Y2V17B3 (R-3m)

The starting structure is that of Y2Fe17C3 (R-3m), with Fe replaced by V, and C replaced by B.

Method
VASP relaxed the atoms and the lattice in PBE, with PBE PAW potentials (B, V_pv, Y_sv), a 520 eV cutoff, Gaussian smearing of 0.1 eV and 4×4×4 k-points along the computed cell's own vectors. The spins are collinear and spin–orbit coupling is left out, so no moment has an orbital part. An atom's moment is the part within a sphere round it, so the atoms' moments needn't add up to the cell's.

Computing times, on virtual CPUs of a shared Intel Xeon server
Method | k-points | Work | Runs | Total CPU time
PBE (VASP) | 4×4×4 | 1 cell of 22 atoms, relaxed | 3 | 1.8 h
A total includes any relaxation, mostly from another method's geometry, and further runs for band edges, spin states, other properties or references, whose cells and meshes can differ.

The PBE formation energy is against the pure elements, each relaxed by the same method, and has no fitted corrections. In a test on known compounds, such values lay typically 0.05 eV per atom from measured enthalpies, and over 0.18 in one case of ten.

Structure
The crystal is trigonal, R-3m (No. 166, hexagonal axes), with a = 9.083 Å, c = 13.500 Å. These and the sites are of the conventional cell, and the computed one has 22 atoms.

Element | Site | Position | Spin moment in PBE (μB)
B | 9e | 0, 1/2, 0 | 0.00
V | 9d | 0, 1/2, 1/2 | 0.00
V | 18f | 0, 0.2707, 0 | 0.00
V | 18h | 0.1621, 0.3243, 0.1778 | 0.00
V | 6c | 0, 0, 0.0986 | 0.00
Y | 6c | 0, 0, 0.3372 | 0.00

Results
Property | Method and value
Net spin moment of the 22-atom cell | PBE gives 0.00 μB
Formation energy | PBE gives 0.031 eV/atom
Volume | PBE gives 14.61 Å³ per atom

In PBE the state given has no atom with a moment of 0.1 μB or more, and no gap or one of under 0.1 eV. Its spins started with sizes of 2.5 μB on V. The crystal was relaxed from a start with parallel spins. No antiparallel start was tried, and one might keep its moments. The relaxation kept the symmetry of the atoms and their starting spins. Any distortions of under 0.02 Å were then averaged out.

As the formation energy is positive, the crystal is unstable against its elements in this method.